Relaxed structures: MnNi3F8

One point defect at a time was put into MnNi3F8: F vacancy (site 4 of 4); Ni vacancy (site 1 of 2); Mn-on-Ni antisite (site 1 of 2). The perfect cell has 24 atoms. Its lattice was held, and the atoms relaxed.

A neutral F vacancy (site 4 of 4) in MnNi3F8 (P2/m), 24-atom cell, spin-polarized, relaxed in PBEsol (VASP):
23
Lattice="-4.6841 3.0901 -0.0115 4.6841 3.0901 0.0115 -0.0227 -3.0901 -9.3641" pbc="T T T"
F -1.455 0.025 -8.468
F 3.229 -0.025 -8.456
F 0.885 -1.545 -7.997
F 0.934 1.545 -7.938
Ni -0.022 -0.011 -7.096
Ni -0.022 3.101 -7.096
F 3.698 1.545 -6.17
F -0.891 1.545 -6.139
F 1.319 -0.086 -5.585
F 1.319 3.176 -5.585
Mn 2.263 1.545 -4.7
Mn -2.27 1.545 -4.647
F -1.372 -0.032 -3.714
F -1.372 3.123 -3.714
F 0.872 1.545 -3.208
Ni 0.013 -0.05 -2.276
Ni 0.013 3.14 -2.276
F -0.958 1.545 -1.386
F -0.885 4.635 -1.412
F -3.236 3.07 -0.952
F 1.448 3.111 -0.94
Ni -2.323 1.545 -0.007
Ni 2.337 1.545 -0.027

A neutral Ni vacancy (site 1 of 2) in MnNi3F8 (P2/m), 24-atom cell, spin-polarized, relaxed in PBEsol (VASP):
23
Lattice="-4.6841 3.0901 -0.0115 4.6841 3.0901 0.0115 -0.0227 -3.0901 -9.3641" pbc="T T T"
F -1.467 0 -8.483
F 3.207 0 -8.321
F 0.893 -1.591 -7.922
F 0.893 1.591 -7.922
Ni -0.041 0 -7.127
Ni -0.044 3.09 -7.02
F -0.995 1.52 -6.081
F 3.689 1.57 -6.069
F 1.365 0 -5.736
F 1.404 3.09 -5.528
Mn 2.32 1.524 -4.636
Mn -2.364 1.566 -4.647
F -1.461 3.09 -3.947
F -1.371 0 -3.772
F 0.976 1.404 -3.369
F -3.708 1.686 -3.38
Ni 0.048 0 -2.295
F -0.944 1.351 -1.361
F -0.944 4.829 -1.361
F -3.188 3.09 -0.954
F 1.432 3.09 -0.733
Ni 2.365 1.584 -0.032
Ni 2.365 4.597 -0.032

A neutral Mn-on-Ni antisite (site 1 of 2) in MnNi3F8 (P2/m), 24-atom cell, spin-polarized, relaxed in PBEsol (VASP):
24
Lattice="-4.6841 3.0901 -0.0115 4.6841 3.0901 0.0115 -0.0227 -3.0901 -9.3641" pbc="T T T"
Ni -2.378 1.546 -9.333
Ni 2.306 1.544 -9.321
F -1.465 0 -8.449
F 3.182 0 -8.403
F 0.864 -1.557 -7.985
F 0.864 1.557 -7.985
Ni -0.023 0 -7.104
Ni -0.044 3.09 -7.092
F -0.923 1.533 -6.155
F 3.761 1.557 -6.143
F 1.375 0 -5.7
F 1.337 3.09 -5.665
Mn -2.357 1.539 -4.729
Mn 2.327 1.551 -4.718
F -1.362 3.09 -3.783
F -1.418 0 -3.694
F -3.76 1.617 -3.259
F 0.925 1.473 -3.248
Ni -0.012 0 -2.263
Mn 0 3.09 -2.271
F -0.949 1.503 -1.349
F -0.949 4.678 -1.349
F -3.24 3.09 -0.917
F 1.434 3.09 -0.87
